Relaxed structures: Pt2Te3

In Pt2Te3, one Pt atom in 16 (next to 6 Te) was replaced by Ni, Pd or Sn. All runs used one cell of 40 atoms, in which the atoms and the lattice relaxed.

Pt2Te3 (R-3m), relaxed in r2SCAN:
{"group": "R-3m", "cell": {"a": 4.024, "c": 53.026}, "sites": [["Pt", "6c", 0, 0, 0.052], ["Pt", "6c", 0, 0, 0.1529], ["Te", "6c", 0, 0, 0.2551], ["Te", "6c", 0, 0, 0.3597], ["Te", "6c", 0, 0, 0.4634]]}

Ni substituting for Pt (next to 6 Te) in Pt2Te3 (R-3m), 1 in 16, relaxed in r2SCAN:
{"group": "R3m", "cell": {"a": 8.021, "c": 53.068}, "sites": [["Ni", "3a", 0, 0, 0.0521], ["Pt", "3a", 0, 0, 0.1526], ["Pt", "3a", 0, 0, 0.8469], ["Pt", "3a", 0, 0, 0.9482], ["Pt", "9b", 0.0006, 0.5003, 0.1526], ["Pt", "9b", 0.1667, 0.3333, 0.3853], ["Pt", "9b", 0.1667, 0.3334, 0.2817], ["Pt", "9b", 0.1667, 0.3334, 0.1803], ["Te", "3a", 0, 0, 0.2554], ["Te", "3a", 0, 0, 0.3597], ["Te", "3a", 0, 0, 0.4624], ["Te", "3a", 0, 0, 0.5364], ["Te", "3a", 0, 0, 0.6411], ["Te", "3a", 0, 0, 0.7448], ["Te", "9b", 0.0002, 0.5001, 0.6407], ["Te", "9b", 0.0003, 0.5001, 0.2554], ["Te", "9b", 0.0081, 0.5041, 0.7441], ["Te", "9b", 0.1667, 0.3334, 0.8699], ["Te", "9b", 0.1668, 0.3336, 0.7964], ["Te", "9b", 0.1714, 0.3428, 0.6938]]}

Ni substituting for Pt (next to 6 Te) in Pt2Te3 (R-3m), 1 in 16, relaxed in PBEsol:
{"group": "R3m", "cell": {"a": 8.001, "c": 50.342}, "sites": [["Ni", "3a", 0, 0, 0.0513], ["Pt", "3a", 0, 0, 0.1524], ["Pt", "3a", 0, 0, 0.8472], ["Pt", "3a", 0, 0, 0.9489], ["Pt", "9b", 0.0009, 0.5004, 0.1522], ["Pt", "9b", 0.1667, 0.3334, 0.3846], ["Pt", "9b", 0.1668, 0.3336, 0.1806], ["Pt", "9b", 0.1669, 0.3337, 0.2824], ["Te", "3a", 0, 0, 0.255], ["Te", "3a", 0, 0, 0.358], ["Te", "3a", 0, 0, 0.4609], ["Te", "3a", 0, 0, 0.538], ["Te", "3a", 0, 0, 0.643], ["Te", "3a", 0, 0, 0.7452], ["Te", "9b", 0, 0.5, 0.538], ["Te", "9b", 0.0003, 0.5002, 0.6423], ["Te", "9b", 0.0004, 0.5002, 0.2549], ["Te", "9b", 0.0094, 0.5047, 0.7444], ["Te", "9b", 0.1668, 0.3335, 0.795], ["Te", "9b", 0.1718, 0.3437, 0.6922]]}

Pd substituting for Pt (next to 6 Te) in Pt2Te3 (R-3m), 1 in 16, relaxed in r2SCAN:
{"group": "R3m", "cell": {"a": 8.051, "c": 52.88}, "sites": [["Pd", "3a", 0, 0, 0.448], ["Pt", "3a", 0, 0, 0.3473], ["Pt", "3a", 0, 0, 0.5518], ["Pt", "3a", 0, 0, 0.6529], ["Pt", "9b", 0.1667, 0.3333, 0.6806], ["Pt", "9b", 0.1667, 0.3334, 0.7814], ["Pt", "9b", 0.1667, 0.3334, 0.9863], ["Pt", "9b", 0.1668, 0.3336, 0.8851], ["Te", "3a", 0, 0, 0.037], ["Te", "3a", 0, 0, 0.1404], ["Te", "3a", 0, 0, 0.2448], ["Te", "3a", 0, 0, 0.7552], ["Te", "3a", 0, 0, 0.8592], ["Te", "3a", 0, 0, 0.9636], ["Te", "9b", 0, 0.5, 0.8595], ["Te", "9b", 0, 0.5, 0.0368], ["Te", "9b", 0.0002, 0.5001, 0.9634], ["Te", "9b", 0.0017, 0.5009, 0.7551], ["Te", "9b", 0.1668, 0.3335, 0.578], ["Te", "9b", 0.1673, 0.3347, 0.4738]]}

Pd substituting for Pt (next to 6 Te) in Pt2Te3 (R-3m), 1 in 16, relaxed in PBEsol:
{"group": "R3m", "cell": {"a": 8.028, "c": 50.299}, "sites": [["Pd", "3a", 0, 0, 0.4487], ["Pt", "3a", 0, 0, 0.3476], ["Pt", "3a", 0, 0, 0.5512], ["Pt", "3a", 0, 0, 0.6526], ["Pt", "9b", 0, 0.5, 0.3475], ["Pt", "9b", 0.1667, 0.3333, 0.7821], ["Pt", "9b", 0.1667, 0.3334, 0.986], ["Pt", "9b", 0.1668, 0.3336, 0.8845], ["Te", "3a", 0, 0, 0.0383], ["Te", "3a", 0, 0, 0.142], ["Te", "3a", 0, 0, 0.2452], ["Te", "3a", 0, 0, 0.7548], ["Te", "3a", 0, 0, 0.8577], ["Te", "3a", 0, 0, 0.9621], ["Te", "9b", 0, 0.5, 0.8579], ["Te", "9b", 0.0002, 0.5001, 0.962], ["Te", "9b", 0.0009, 0.5005, 0.7547], ["Te", "9b", 0.1667, 0.3334, 0.3714], ["Te", "9b", 0.1668, 0.3335, 0.5785], ["Te", "9b", 0.167, 0.334, 0.4753]]}

Sn substituting for Pt (next to 6 Te) in Pt2Te3 (R-3m), 1 in 16, relaxed in r2SCAN:
{"group": "R3m", "cell": {"a": 8.054, "c": 54.625}, "sites": [["Pt", "3a", 0, 0, 0.346], ["Pt", "3a", 0, 0, 0.554], ["Pt", "3a", 0, 0, 0.652], ["Pt", "9b", 0.0001, 0.5, 0.6523], ["Pt", "9b", 0.0002, 0.5001, 0.4472], ["Pt", "9b", 0.0018, 0.5009, 0.3456], ["Pt", "9b", 0.1669, 0.3338, 0.8876], ["Sn", "3a", 0, 0, 0.447], ["Te", "3a", 0, 0, 0.0335], ["Te", "3a", 0, 0, 0.139], ["Te", "3a", 0, 0, 0.2464], ["Te", "3a", 0, 0, 0.7549], ["Te", "3a", 0, 0, 0.8629], ["Te", "3a", 0, 0, 0.9634], ["Te", "9b", 0.0003, 0.5001, 0.246], ["Te", "9b", 0.0007, 0.5004, 0.9634], ["Te", "9b", 0.0011, 0.5006, 0.8624], ["Te", "9b", 0.0223, 0.5111, 0.753], ["Te", "9b", 0.1668, 0.3337, 0.3681], ["Te", "9b", 0.1775, 0.355, 0.4746]]}

Sn substituting for Pt (next to 6 Te) in Pt2Te3 (R-3m), 1 in 16, relaxed in PBEsol:
{"group": "R3m", "cell": {"a": 8.05, "c": 50.978}, "sites": [["Pt", "3a", 0, 0, 0.3469], ["Pt", "3a", 0, 0, 0.5519], ["Pt", "3a", 0, 0, 0.6517], ["Pt", "9b", 0.0001, 0.5001, 0.6521], ["Pt", "9b", 0.0002, 0.5001, 0.4489], ["Pt", "9b", 0.0029, 0.5015, 0.3464], ["Pt", "9b", 0.1674, 0.3348, 0.8856], ["Sn", "3a", 0, 0, 0.4478], ["Te", "3a", 0, 0, 0.0351], ["Te", "3a", 0, 0, 0.1424], ["Te", "3a", 0, 0, 0.246], ["Te", "3a", 0, 0, 0.7549], ["Te", "3a", 0, 0, 0.86], ["Te", "3a", 0, 0, 0.9617], ["Te", "9b", 0, 0.5, 0.2456], ["Te", "9b", 0.001, 0.5005, 0.8591], ["Te", "9b", 0.0011, 0.5006, 0.9619], ["Te", "9b", 0.0252, 0.5126, 0.7529], ["Te", "9b", 0.1668, 0.3337, 0.3704], ["Te", "9b", 0.177, 0.354, 0.4776]]}
